Relaxed structures: Li3VO4

A uniaxial stress strained Li3VO4 along [001]. Positive strain is tensile. Indices refer to the conventional cell of the ordered crystal (Pnma). The atoms and the rest of the lattice relaxed, so that the only stress is the imposed one.

Li3VO4 (Pnma), relaxed in r2SCAN (VASP):
{"group": "Pnma", "cell": {"a": 10.809, "b": 6.3, "c": 5.045}, "sites": [["Li", "4c", 0.0786, 0.75, 0.306], ["Li", "8d", 0.1661, 0.004, 0.6879], ["O", "4c", 0.0636, 0.75, 0.7054], ["O", "4c", 0.0864, 0.25, 0.8419], ["O", "8d", 0.1619, 0.0269, 0.2929], ["V", "4c", 0.0861, 0.25, 0.1834]]}

Li3VO4 (Pnma), relaxed in PBEsol (VASP):
{"group": "Pnma", "cell": {"a": 10.825, "b": 6.307, "c": 5.048}, "sites": [["Li", "4c", 0.0788, 0.75, 0.3059], ["Li", "8d", 0.1665, 0.0038, 0.6895], ["O", "4c", 0.0636, 0.75, 0.7056], ["O", "4c", 0.0866, 0.25, 0.8429], ["O", "8d", 0.1616, 0.0273, 0.2935], ["V", "4c", 0.0859, 0.25, 0.1839]]}

Li3VO4 (Pnma), -3% uniaxial strain along [001], relaxed in r2SCAN (VASP):
{"group": "Pnma", "cell": {"a": 10.911, "b": 6.337, "c": 4.896}, "sites": [["Li", "4c", 0.0786, 0.75, 0.3051], ["Li", "8d", 0.1677, 0.0002, 0.6934], ["O", "4c", 0.0643, 0.75, 0.7138], ["O", "4c", 0.0875, 0.25, 0.8307], ["O", "8d", 0.1607, 0.0267, 0.2897], ["V", "4c", 0.0856, 0.25, 0.1814]]}

Li3VO4 (Pnma), -3% uniaxial strain along [001], relaxed in PBEsol (VASP):
{"group": "Pnma", "cell": {"a": 10.907, "b": 6.357, "c": 4.896}, "sites": [["Li", "4c", 0.0804, 0.75, 0.3005], ["Li", "8d", 0.1667, 0.0009, 0.694], ["O", "4c", 0.0641, 0.75, 0.712], ["O", "4c", 0.0868, 0.25, 0.8318], ["O", "8d", 0.1609, 0.0274, 0.2893], ["V", "4c", 0.0857, 0.25, 0.1823]]}

Li3VO4 (Pnma), -1.5% uniaxial strain along [001], relaxed in r2SCAN (VASP):
{"group": "Pnma", "cell": {"a": 10.845, "b": 6.321, "c": 4.972}, "sites": [["Li", "4c", 0.0786, 0.75, 0.3058], ["Li", "8d", 0.1662, 0.0032, 0.689], ["O", "4c", 0.0638, 0.75, 0.7087], ["O", "4c", 0.0867, 0.25, 0.8363], ["O", "8d", 0.1616, 0.0267, 0.2911], ["V", "4c", 0.0861, 0.25, 0.1824]]}

Li3VO4 (Pnma), -1.5% uniaxial strain along [001], relaxed in PBEsol (VASP):
{"group": "Pnma", "cell": {"a": 10.864, "b": 6.332, "c": 4.972}, "sites": [["Li", "4c", 0.0796, 0.75, 0.3033], ["Li", "8d", 0.1666, 0.0023, 0.6915], ["O", "4c", 0.0638, 0.75, 0.7088], ["O", "4c", 0.0867, 0.25, 0.8374], ["O", "8d", 0.1612, 0.0273, 0.2915], ["V", "4c", 0.0858, 0.25, 0.1831]]}

Li3VO4 (Pnma), +1.5% uniaxial strain along [001], relaxed in r2SCAN (VASP):
{"group": "Pnma", "cell": {"a": 10.757, "b": 6.282, "c": 5.124}, "sites": [["Li", "4c", 0.079, 0.75, 0.3105], ["Li", "8d", 0.1656, 0.005, 0.6879], ["O", "4c", 0.0636, 0.75, 0.703], ["O", "4c", 0.0858, 0.25, 0.847], ["O", "8d", 0.1622, 0.0271, 0.2947], ["V", "4c", 0.0862, 0.25, 0.1838]]}

Li3VO4 (Pnma), +1.5% uniaxial strain along [001], relaxed in PBEsol (VASP):
{"group": "Pnma", "cell": {"a": 10.786, "b": 6.282, "c": 5.124}, "sites": [["Li", "4c", 0.0781, 0.75, 0.308], ["Li", "8d", 0.1664, 0.0052, 0.6874], ["O", "4c", 0.0634, 0.75, 0.703], ["O", "4c", 0.0864, 0.25, 0.8479], ["O", "8d", 0.1618, 0.0272, 0.2949], ["V", "4c", 0.086, 0.25, 0.1844]]}

Li3VO4 (Pnma), +3% uniaxial strain along [001], relaxed in r2SCAN (VASP):
{"group": "Pnma", "cell": {"a": 10.734, "b": 6.252, "c": 5.199}, "sites": [["Li", "4c", 0.0785, 0.75, 0.3099], ["Li", "8d", 0.1655, 0.0062, 0.6845], ["O", "4c", 0.0629, 0.75, 0.6996], ["O", "4c", 0.0854, 0.25, 0.8515], ["O", "8d", 0.1627, 0.0269, 0.2948], ["V", "4c", 0.0863, 0.25, 0.1839]]}

Li3VO4 (Pnma), +3% uniaxial strain along [001], relaxed in PBEsol (VASP):
{"group": "Pnma", "cell": {"a": 10.749, "b": 6.257, "c": 5.199}, "sites": [["Li", "4c", 0.0774, 0.75, 0.3099], ["Li", "8d", 0.1661, 0.0065, 0.686], ["O", "4c", 0.0631, 0.75, 0.7001], ["O", "4c", 0.0861, 0.25, 0.8529], ["O", "8d", 0.1622, 0.0271, 0.2962], ["V", "4c", 0.0861, 0.25, 0.1851]]}

Li3VO4 (Pnma), +3% uniaxial strain along [001], other dimensions held, relaxed in r2SCAN (VASP):
{"group": "Pnma", "cell": {"a": 10.818, "b": 6.294, "c": 5.199}, "sites": [["Li", "4c", 0.0786, 0.75, 0.3102], ["Li", "8d", 0.1655, 0.0056, 0.6869], ["O", "4c", 0.0621, 0.75, 0.6998], ["O", "4c", 0.0855, 0.25, 0.8521], ["O", "8d", 0.1623, 0.0279, 0.2951], ["V", "4c", 0.0864, 0.25, 0.1847]]}

Li3VO4 (Pnma), +3% uniaxial strain along [001], other dimensions held, relaxed in PBEsol (VASP):
{"group": "Pnma", "cell": {"a": 10.825, "b": 6.307, "c": 5.199}, "sites": [["Li", "4c", 0.0773, 0.75, 0.3091], ["Li", "8d", 0.1659, 0.0057, 0.6875], ["O", "4c", 0.0622, 0.75, 0.7], ["O", "4c", 0.0863, 0.25, 0.8535], ["O", "8d", 0.1619, 0.0282, 0.2961], ["V", "4c", 0.0863, 0.25, 0.1859]]}
